Relaxed structures: In3Al2P3Sb2

Films of In3Al2P3Sb2 with (010) faces were cut to different thicknesses. Each has the bulk's composition, and bare surfaces. Indices refer to the conventional cell of the ordered crystal (Cm). The in-plane lattice was held at the bulk's, and all atoms relaxed.

In3Al2P3Sb2 (Cm), relaxed in HSE06:
{"group": "Cm", "cell": {"a": 14.007, "b": 4.23, "c": 10.321, "beta": 119.25}, "sites": [["Al", "2a", 0.0118, 0, 0.0038], ["Al", "2a", 0.1863, 0, 0.7756], ["In", "2a", 0.1107, 0.5, 0.3981], ["In", "2a", 0.2847, 0.5, 0.185], ["In", "2a", 0.4056, 0, 0.6366], ["P", "2a", 0.0138, 0, 0.7743], ["P", "2a", 0.0877, 0.5, 0.1343], ["P", "2a", 0.2001, 0, 0.5541], ["Sb", "2a", 0.299, 0.5, 0.9251], ["Sb", "2a", 0.4004, 0, 0.3631]]}

In3Al2P3Sb2 (Cm), relaxed in PBEsol:
{"group": "Cm", "cell": {"a": 13.961, "b": 4.221, "c": 10.284, "beta": 119.33}, "sites": [["Al", "2a", 0.0123, 0, 0.0047], ["Al", "2a", 0.1857, 0, 0.7748], ["In", "2a", 0.111, 0.5, 0.3979], ["In", "2a", 0.2847, 0.5, 0.1848], ["In", "2a", 0.4055, 0, 0.6376], ["P", "2a", 0.0137, 0, 0.7745], ["P", "2a", 0.0875, 0.5, 0.1342], ["P", "2a", 0.1999, 0, 0.5533], ["Sb", "2a", 0.299, 0.5, 0.9245], ["Sb", "2a", 0.4007, 0, 0.3638]]}

The (010) surface of In3Al2P3Sb2 (Cm), 4.2 Å film, relaxed in HSE06:
20
Lattice="12.7064 -0.0069 0 -2.8184 9.9286 0 0 0 15.1105" pbc="T T F"
Sb -0.07 4.604 5.765
Sb 6.708 6.326 6.072
P 11.118 0.506 6.316
P 1.324 8.724 6.494
P 5.252 2.547 6.706
In 10.834 2.893 7.07
In -0.474 7.054 7.058
In 6.636 8.832 7.326
Al 5.019 4.761 7.392
Al 3.796 0.879 7.476
Al 8.74 5.84 7.634
Al -2.743 9.728 7.718
In 1.692 3.871 7.785
In 3.072 7.861 8.04
In 7.288 2.086 8.052
P 10.196 7.507 8.404
P 9.087 3.757 8.616
P 3.355 5.474 8.794
Sb 1.764 1.365 9.039
Sb 4.874 9.565 9.346

The (010) surface of In3Al2P3Sb2 (Cm), 4.2 Å film, relaxed in PBEsol:
20
Lattice="12.6497 -0.0002 0 -2.8006 9.8951 0 0 0 15.1105" pbc="T T F"
Sb -0.067 4.596 5.78
Sb 6.675 6.309 6.049
P 11.069 0.516 6.287
P 1.314 8.692 6.48
P 5.216 2.545 6.675
In 10.794 2.885 7.091
In -0.47 7.028 7.096
In 6.629 8.802 7.326
Al 5.005 4.752 7.404
Al 3.781 0.875 7.492
Al 8.706 5.823 7.619
Al -2.72 9.7 7.706
In 1.704 3.855 7.785
In 7.255 2.08 8.014
In 3.069 7.833 8.019
P 10.141 7.492 8.436
P 9.039 3.745 8.63
P 3.344 5.463 8.824
Sb 1.751 1.362 9.061
Sb 4.857 9.543 9.331

The (010) surface of In3Al2P3Sb2 (Cm), 4.2 Å film, relaxed in r2SCAN:
20
Lattice="12.7198 -0.0083 0 -2.8224 9.9411 0 0 0 15.1105" pbc="T T F"
Sb -0.064 4.612 5.756
Sb 6.708 6.332 6.072
P 11.127 0.507 6.316
P 1.325 8.739 6.503
P 5.253 2.549 6.718
In 10.851 2.898 7.068
In -0.467 7.056 7.066
In 6.64 8.841 7.326
Al 5.021 4.765 7.395
Al 3.799 0.881 7.482
Al 8.747 5.847 7.628
Al -2.75 9.74 7.715
In 1.692 3.875 7.785
In 7.304 2.082 8.045
In 3.08 7.873 8.043
P 10.201 7.515 8.392
P 9.096 3.764 8.607
P 3.356 5.481 8.794
Sb 1.759 1.366 9.039
Sb 4.884 9.578 9.354

The (010) surface of In3Al2P3Sb2 (Cm), 6.3 Å film, relaxed in HSE06:
30
Lattice="12.7064 -0.0069 0 -2.8184 9.9286 0 0 0 17.221" pbc="T T F"
Sb 0.036 4.603 5.998
Sb 7.158 6.084 6.19
P 11.471 0.446 6.449
P 5.437 2.546 6.382
P 1.387 8.603 6.352
In -0.642 7.178 6.842
In 6.76 8.77 6.766
Al 3.863 0.906 6.93
In 10.756 2.83 6.864
Al 5.013 4.738 7.007
Sb 1.903 1.428 8.61
In 6.765 2.297 8.61
P 9.025 3.589 8.61
In 1.204 4.168 8.61
P 3.426 5.501 8.61
Al 8.42 5.914 8.61
P 10.234 7.559 8.61
In 2.519 7.994 8.61
Sb 4.81 9.565 8.61
Al 9.541 9.876 8.61
Al 5.013 4.738 10.214
Al 3.863 0.906 10.291
In 10.756 2.83 10.357
In -0.642 7.178 10.379
In 6.76 8.77 10.455
P 11.471 0.446 10.772
P 5.437 2.546 10.839
P 1.387 8.603 10.869
Sb 7.158 6.084 11.031
Sb 0.036 4.603 11.223

The (010) surface of In3Al2P3Sb2 (Cm), 6.3 Å film, relaxed in PBEsol:
30
Lattice="12.6497 -0.0002 0 -2.8006 9.8951 0 0 0 17.221" pbc="T T F"
Sb 0.043 4.585 5.998
Sb 7.139 6.061 6.187
P 1.401 8.565 6.339
P 11.437 0.45 6.435
P 5.425 2.542 6.363
In 6.748 8.742 6.793
Al 3.86 0.899 6.95
In 10.712 2.823 6.884
In -0.629 7.154 6.859
Al 4.995 4.726 7.027
Sb 1.883 1.427 8.61
In 6.705 2.314 8.61
P 8.97 3.584 8.61
In 1.169 4.165 8.61
P 3.389 5.491 8.61
Al 8.372 5.91 8.61
P 10.185 7.542 8.61
In 2.486 7.971 8.61
Sb 4.779 9.547 8.61
Al 9.482 9.851 8.61
Al 4.995 4.726 10.194
Al 3.86 0.899 10.271
In 10.712 2.823 10.337
In -0.629 7.154 10.362
In 6.748 8.742 10.428
P 11.437 0.45 10.786
P 5.425 2.542 10.858
P 1.401 8.565 10.882
Sb 7.139 6.061 11.034
Sb 0.043 4.585 11.223

The (010) surface of In3Al2P3Sb2 (Cm), 6.3 Å film, relaxed in r2SCAN:
30
Lattice="12.7198 -0.0083 0 -2.8224 9.9411 0 0 0 17.221" pbc="T T F"
Sb 0.038 4.609 5.991
Sb 7.166 6.09 6.184
P 1.386 8.618 6.349
P 11.488 0.444 6.449
P 5.435 2.549 6.38
In -0.644 7.187 6.837
In 6.771 8.778 6.764
Al 3.865 0.908 6.925
In 10.768 2.831 6.864
Al 5.017 4.743 7.001
Sb 1.906 1.431 8.61
In 6.767 2.297 8.61
P 9.03 3.595 8.61
In 1.2 4.176 8.61
P 3.434 5.506 8.61
Al 8.43 5.922 8.61
P 10.24 7.566 8.61
In 2.518 8.003 8.61
Sb 4.816 9.575 8.61
Al 9.553 9.884 8.61
Al 5.017 4.743 10.22
Al 3.865 0.908 10.296
In 10.768 2.831 10.357
In -0.644 7.187 10.384
In 6.771 8.778 10.457
P 11.488 0.444 10.772
P 5.435 2.549 10.841
P 1.386 8.618 10.872
Sb 7.166 6.09 11.037
Sb 0.038 4.609 11.23

The (010) surface of In3Al2P3Sb2 (Cm), 8.4 Å film, relaxed in HSE06:
40
Lattice="12.7064 -0.0069 0 -2.8184 9.9286 0 0 0 19.3314" pbc="T T F"
Sb -0.034 4.595 5.875
Sb 7.172 6.118 6.099
P 1.426 8.572 6.339
P 5.406 2.547 6.399
P 11.479 0.458 6.523
In -0.565 7.138 6.948
In 6.796 8.754 6.906
Al 3.917 0.845 7.034
In 10.804 2.834 7.017
Al 5.113 4.746 7.093
In 1.404 4.057 8.269
Al 8.516 5.927 8.435
In 6.816 2.273 8.513
In 2.618 7.923 8.509
P 10.298 7.552 8.648
Al 9.61 9.855 8.607
Sb 2.004 1.351 8.731
P 9.032 3.596 8.665
P 3.511 5.471 8.654
Sb 4.855 9.562 8.708
Sb -0.089 4.602 10.623
Sb 6.948 6.312 10.601
P 11.273 0.503 10.677
P 5.354 2.592 10.684
Al 4.666 4.894 10.724
P 1.27 8.564 10.666
In 10.381 2.955 10.823
In -0.947 7.241 10.819
Al 3.572 0.966 10.897
In 6.348 9.018 11.063
Al -2.649 9.714 12.238
Al 8.861 5.806 12.297
In 3.041 7.802 12.314
In 7.198 2.17 12.383
In 1.852 3.794 12.425
P 3.716 5.425 12.808
P 10.35 7.508 12.933
P 9.188 3.604 12.992
Sb 2.228 1.157 13.232
Sb 4.91 9.556 13.456

The (010) surface of In3Al2P3Sb2 (Cm), 8.4 Å film, relaxed in PBEsol:
40
Lattice="12.6497 -0.0002 0 -2.8006 9.8951 0 0 0 19.3314" pbc="T T F"
Sb -0.039 4.584 5.877
Sb 7.16 6.095 6.092
P 1.438 8.534 6.333
P 5.389 2.54 6.38
P 11.436 0.462 6.512
In 6.783 8.719 6.94
In 10.764 2.828 7.045
In -0.547 7.114 6.981
Al 3.914 0.839 7.058
Al 5.109 4.734 7.117
In 1.392 4.047 8.259
Al 8.479 5.919 8.434
In 6.773 2.277 8.506
In 2.599 7.898 8.516
Al 9.553 9.832 8.611
Sb 1.985 1.347 8.74
P 8.983 3.592 8.673
P 3.487 5.46 8.657
P 10.252 7.539 8.663
Sb 4.833 9.538 8.724
Sb -0.092 4.591 10.608
Sb 6.909 6.294 10.591
P 11.212 0.512 10.674
P 5.327 2.591 10.668
Al 4.628 4.884 10.72
P 1.258 8.539 10.659
In 10.324 2.95 10.815
In -0.952 7.225 10.826
Al 3.554 0.972 10.897
In 6.317 8.994 11.073
Al -2.616 9.681 12.214
Al 8.838 5.786 12.274
In 3.039 7.776 12.286
In 7.178 2.167 12.35
In 1.858 3.772 12.391
P 3.711 5.41 12.82
P 9.163 3.586 12.998
P 10.314 7.488 12.951
Sb 2.236 1.147 13.239
Sb 4.885 9.531 13.455

The (010) surface of In3Al2P3Sb2 (Cm), 8.4 Å film, relaxed in r2SCAN:
40
Lattice="12.7198 -0.0083 0 -2.8224 9.9411 0 0 0 19.3314" pbc="T T F"
Sb -0.034 4.601 5.868
Sb 7.184 6.121 6.097
P 1.428 8.584 6.338
P 5.406 2.548 6.393
P 11.494 0.457 6.527
In -0.566 7.146 6.944
In 6.805 8.761 6.901
Al 3.919 0.847 7.022
In 10.815 2.837 7.014
Al 5.116 4.75 7.077
In 1.403 4.066 8.268
Al 8.524 5.935 8.44
In 6.819 2.274 8.509
In 2.619 7.93 8.511
P 3.52 5.475 8.646
P 10.305 7.561 8.646
Al 9.62 9.865 8.611
Sb 2.006 1.354 8.72
P 9.038 3.603 8.662
Sb 4.86 9.575 8.703
Sb -0.089 4.608 10.628
Sb 6.955 6.32 10.611
P 11.291 0.5 10.685
P 5.356 2.595 10.685
Al 4.671 4.899 10.721
P 1.267 8.578 10.67
In 10.391 2.955 10.821
In -0.952 7.249 10.822
Al 3.576 0.968 10.891
In 6.352 9.032 11.064
Al 8.868 5.813 12.309
In 3.044 7.812 12.318
Al -2.655 9.725 12.254
In 7.205 2.172 12.387
In 1.856 3.795 12.43
P 3.722 5.432 12.804
P 10.355 7.514 12.939
P 9.199 3.609 12.994
Sb 2.236 1.155 13.234
Sb 4.915 9.568 13.464
